Computed properties of Hf2ZrTiGe4O16 (Pmm2)

This crystal was derived from HfTiGe2O8 (Imm2; itself made from TiO2 by substitution) by replacing 50% of the Ti by Zr in an ordered pattern.

Structure relaxed by HSE06 in the program VASP. Relaxed separately: r2SCAN (VASP) and the machine-learned potential SevenNet-0.

Computing times, on virtual CPUs of a shared Intel Xeon server
Method | k-points | One run
HSE06 (VASP) | 2×2×2 | not given
r2SCAN (VASP) | 3×3×3 | not given
mBJ (VASP) | 3×3×3 | not given
TASK (GPAW) | 3×3×3 | 4.5 min on 8 CPUs
M08-HX (VASP) | 2×2×2 | not given
SevenNet-0 | n/a | 1 s on 1 CPU
One run is the wall time to compute the 24-atom cell from scratch, at fixed geometry with those k-points, plus any analysis of its bands, orbitals and charges, which differs between methods. Semilocal runs correct the energies, forces and stresses of HSE06 (VASP) for a coarse k-mesh, and a single run's time leaves them out.

The HSE06 k-mesh is coarse, which can put its gap about 0.1 eV off.

data_Hf2ZrTiGe4O16
_symmetry_space_group_name_H-M 'Pmm2'
_symmetry_Int_Tables_number 25
_cell_length_a 6.469
_cell_length_b 6.512
_cell_length_c 6.072
_cell_angle_alpha 90
_cell_angle_beta 90
_cell_angle_gamma 90
loop_
_atom_site_label
_atom_site_fract_x
_atom_site_fract_y
_atom_site_fract_z
O1 0.1951 0.5 0.27
O2 0.3033 0 0.7669
O3 0.5 0.311 0.0078
O4 0 0.1965 0.5219
O5 0.312 0 0.2261
O6 0.1999 0.5 0.7312
O7 0 0.192 0.9777
O8 0.5 0.3131 0.4908
Zr1 0 0 0.2508
Ti1 0.5 0.5 0.7479
Ge1 0.5 0 0.9984
Ge2 0 0.5 0.5081
Ge3 0 0 0.7557
Ge4 0.5 0.5 0.2554
Hf1 0 0.5 0.9982
Hf2 0.5 0 0.5007

Method | Band gap (eV) | Formation energy (eV/atom) | Volume per atom (Å³) | Bulk modulus (GPa)
HSE06 | 3.47 | −2.568 | 10.66 | n/a
r2SCAN | 2.14 | −2.701 | 10.73 | n/a
SevenNet-0 | n/a | −2.447 | 11.09 | 189

In HSE06 the gap is direct in this ordered cell; the valence edge is mainly O p; the conduction edge is mainly Ti d. M08-HX typically makes a semiconductor's gap 2.1 eV too wide. The hybrid M08-HX in the program VASP disagrees on the band gap, giving 7.15 eV.

At 0 K, SevenNet-0 finds no imaginary vibration at the zone centre. Its HSE06 energy of mixing from HfTiGe2O8 and HfZrGe2O8 in the Imm2 structure is +6 meV/atom.